Relaxed structures: BaCuF4

A uniaxial stress strained BaCuF4 along [100]. Positive strain is tensile. The atoms and the rest of the lattice relaxed, so that the only stress is the imposed one.

BaCuF4 (Cmc21), -2% uniaxial strain along [100], relaxed in PBEsol (Quantum ESPRESSO) (doubtful):
{"group": "Cmc2_1", "cell": {"a": 4.26, "b": 14.053, "c": 5.637}, "sites": [["Ba", "4a", 0, 0.139, 0.0087], ["Cu", "4a", 0, 0.4068, 0.029], ["F", "4a", 0, 0.0799, 0.5295], ["F", "4a", 0, 0.3037, 0.2567], ["F", "4a", 0, 0.3198, 0.7621], ["F", "4a", 0, 0.4884, 0.3072]]}

BaCuF4 (Cmc21), -1% uniaxial strain along [100], relaxed in PBEsol (Quantum ESPRESSO) (doubtful):
{"group": "Cmc2_1", "cell": {"a": 4.303, "b": 13.992, "c": 5.604}, "sites": [["Ba", "4a", 0, 0.1384, 0.01], ["Cu", "4a", 0, 0.4062, 0.0287], ["F", "4a", 0, 0.0793, 0.5286], ["F", "4a", 0, 0.3037, 0.2588], ["F", "4a", 0, 0.3189, 0.7618], ["F", "4a", 0, 0.4891, 0.3052]]}

BaCuF4 (Cmc21), +1% uniaxial strain along [100], relaxed in PBEsol (Quantum ESPRESSO) (doubtful):
{"group": "Cmc2_1", "cell": {"a": 4.39, "b": 13.901, "c": 5.55}, "sites": [["Ba", "4a", 0, 0.1373, 0.0114], ["Cu", "4a", 0, 0.4056, 0.0286], ["F", "4a", 0, 0.0775, 0.5276], ["F", "4a", 0, 0.3035, 0.2609], ["F", "4a", 0, 0.3181, 0.7609], ["F", "4a", 0, 0.4897, 0.3037]]}

BaCuF4 (Cmc21), +2% uniaxial strain along [100], relaxed in PBEsol (Quantum ESPRESSO) (doubtful):
{"group": "Cmc2_1", "cell": {"a": 4.433, "b": 13.862, "c": 5.526}, "sites": [["Ba", "4a", 0, 0.1367, 0.0119], ["Cu", "4a", 0, 0.4053, 0.0286], ["F", "4a", 0, 0.0765, 0.5272], ["F", "4a", 0, 0.3034, 0.2616], ["F", "4a", 0, 0.3179, 0.7605], ["F", "4a", 0, 0.4898, 0.3034]]}

BaCuF4 (Cmc21), +2% uniaxial strain along [100], other dimensions held, relaxed in PBEsol (Quantum ESPRESSO) (doubtful):
{"group": "Cmc2_1", "cell": {"a": 4.433, "b": 13.949, "c": 5.578}, "sites": [["Ba", "4a", 0, 0.1377, 0.0094], ["Cu", "4a", 0, 0.4064, 0.0291], ["F", "4a", 0, 0.0765, 0.5297], ["F", "4a", 0, 0.3036, 0.2576], ["F", "4a", 0, 0.3202, 0.7602], ["F", "4a", 0, 0.4884, 0.307]]}
